Relaxed structures: NbVO5

Biaxial strain was applied to NbVO5 in the (001) plane. Positive strain is tensile. Indices refer to the conventional cell of the ordered crystal (Pnma). The atoms and the rest of the lattice relaxed, so that the only stress is the imposed one.

NbVO5 (Pnma), +1.2% biaxial strain in the (001) plane, relaxed in PBEsol (VASP):
{"group": "Pnma", "cell": {"a": 12.041, "b": 5.619, "c": 6.877}, "sites": [["Nb", "4c", 0.0605, 0.75, 0.8453], ["O", "4a", 0, 0, 0], ["O", "4c", 0.0739, 0.25, 0.3235], ["O", "4c", 0.2055, 0.75, 0.9702], ["O", "8d", 0.1237, 0.0016, 0.659], ["V", "4c", 0.1535, 0.25, 0.5299]]}

NbVO5 (Pnma), +2.4% biaxial strain in the (001) plane, relaxed in PBEsol (VASP):
{"group": "Pnma", "cell": {"a": 12.184, "b": 5.685, "c": 6.776}, "sites": [["Nb", "4c", 0.062, 0.75, 0.8473], ["O", "4a", 0, 0, 0], ["O", "4c", 0.0722, 0.25, 0.324], ["O", "4c", 0.2061, 0.75, 0.9701], ["O", "8d", 0.1237, 0.0028, 0.6596], ["V", "4c", 0.1532, 0.25, 0.5301]]}

NbVO5 (Pnma), +3.6% biaxial strain in the (001) plane, relaxed in PBEsol (VASP):
{"group": "Pnma", "cell": {"a": 12.327, "b": 5.752, "c": 6.675}, "sites": [["Nb", "4c", 0.0632, 0.75, 0.8493], ["O", "4a", 0, 0, 0], ["O", "4c", 0.0708, 0.25, 0.3245], ["O", "4c", 0.2066, 0.75, 0.9702], ["O", "8d", 0.1238, 0.0042, 0.6603], ["V", "4c", 0.1531, 0.25, 0.5304]]}

NbVO5 (Pnma), +3.6% biaxial strain in the (001) plane, other dimensions held, relaxed in PBEsol (VASP):
{"group": "Pnma", "cell": {"a": 12.327, "b": 5.752, "c": 6.98}, "sites": [["Nb", "4c", 0.0621, 0.75, 0.8487], ["O", "4a", 0, 0, 0], ["O", "4c", 0.066, 0.25, 0.3314], ["O", "4c", 0.2074, 0.75, 0.9594], ["O", "8d", 0.1238, 0.0086, 0.6605], ["V", "4c", 0.1514, 0.25, 0.5293]]}
